Relaxed structures: Mo2Se3Te

The Se and Te atoms of Mo2Se3Te were arranged in different patterns on the sites that they share. All patterns used one cell of 12 atoms with 8 of these sites, and the atoms and the lattice relaxed.

Mo2Se3Te (Pm), relaxed in rVV10:
{"group": "Pm", "cell": {"a": 6.209, "b": 3.378, "c": 6.605, "beta": 90.2}, "sites": [["Mo", "1a", 0.0006, 0, 0.9982], ["Mo", "1b", 0.3685, 0.5, 0.9735], ["Se", "1a", 0.27, 0, 0.7031], ["Se", "1b", 0.1029, 0.5, 0.2677], ["Se", "1b", 0.7595, 0.5, 0.7849], ["Te", "1a", 0.6175, 0, 0.237]]}

Mo2Se3Te (P-1), P-1 order with 46% unlike pairs, relaxed in rVV10:
{"group": "P-1", "cell": {"a": 6.776, "b": 6.953, "c": 7.243, "alpha": 98.18, "beta": 103.35, "gamma": 119.14}, "sites": [["Mo", "2i", 0.0219, 0.3047, 0.488], ["Mo", "2i", 0.4737, 0.6953, 0.5143], ["Se", "2i", 0.2511, 0.8501, 0.2931], ["Se", "2i", 0.2513, 0.149, 0.7025], ["Se", "2i", 0.2831, 0.6783, 0.7818], ["Te", "2i", 0.2028, 0.312, 0.1856]]}

Mo2Se3Te (Cm), relaxed in r2SCAN+D3(BJ):
{"group": "Cm", "cell": {"a": 12.057, "b": 6.638, "c": 8.947, "beta": 130.48}, "sites": [["Mo", "2a", 0.0728, 0.5, 0.0219], ["Mo", "2a", 0.0783, 0, 0.0272], ["Mo", "4b", 0.2527, 0.2457, 0.0016], ["Se", "2a", 0.0731, 0, 0.7401], ["Se", "2a", 0.4771, 0, 0.2187], ["Se", "4b", 0.2513, 0.2525, 0.2823], ["Se", "4b", 0.3567, 0.2514, 0.8157], ["Te", "2a", 0.0624, 0.5, 0.7105], ["Te", "2a", 0.4925, 0.5, 0.2519]]}

Mo2Se3Te (Cm), relaxed in rVV10:
{"group": "Cm", "cell": {"a": 12.274, "b": 6.749, "c": 8.996, "beta": 130.88}, "sites": [["Mo", "2a", 0.0728, 0.5, 0.0216], ["Mo", "2a", 0.0785, 0, 0.0274], ["Mo", "4b", 0.2525, 0.2458, 0.0016], ["Se", "2a", 0.0715, 0, 0.7355], ["Se", "2a", 0.4784, 0, 0.2219], ["Se", "4b", 0.2528, 0.2528, 0.2873], ["Se", "4b", 0.3554, 0.2514, 0.8121], ["Te", "2a", 0.061, 0.5, 0.7051], ["Te", "2a", 0.494, 0.5, 0.256]]}

Mo2Se3Te (P-1), P-1 order with 41% unlike pairs, relaxed in r2SCAN+D3(BJ):
{"group": "P-1", "cell": {"a": 6.627, "b": 6.936, "c": 7.406, "alpha": 78.0, "beta": 63.82, "gamma": 61.5}, "sites": [["Mo", "2i", 0.0255, 0.6816, 0.5145], ["Mo", "2i", 0.4723, 0.3125, 0.4891], ["Se", "2i", 0.1981, 0.5848, 0.7753], ["Se", "2i", 0.2356, 0.0731, 0.704], ["Se", "2i", 0.3053, 0.4164, 0.2222], ["Te", "2i", 0.2755, 0.9284, 0.2616]]}

Mo2Se3Te (P-1), P-1 order with 41% unlike pairs, relaxed in rVV10:
{"group": "P-1", "cell": {"a": 6.743, "b": 7.064, "c": 7.418, "alpha": 77.91, "beta": 63.4, "gamma": 61.53}, "sites": [["Mo", "2i", 0.0258, 0.6812, 0.5145], ["Mo", "2i", 0.4722, 0.3128, 0.4893], ["Se", "2i", 0.1951, 0.586, 0.7805], ["Se", "2i", 0.2337, 0.0735, 0.7076], ["Se", "2i", 0.3082, 0.4153, 0.2173], ["Te", "2i", 0.2774, 0.9281, 0.2574]]}
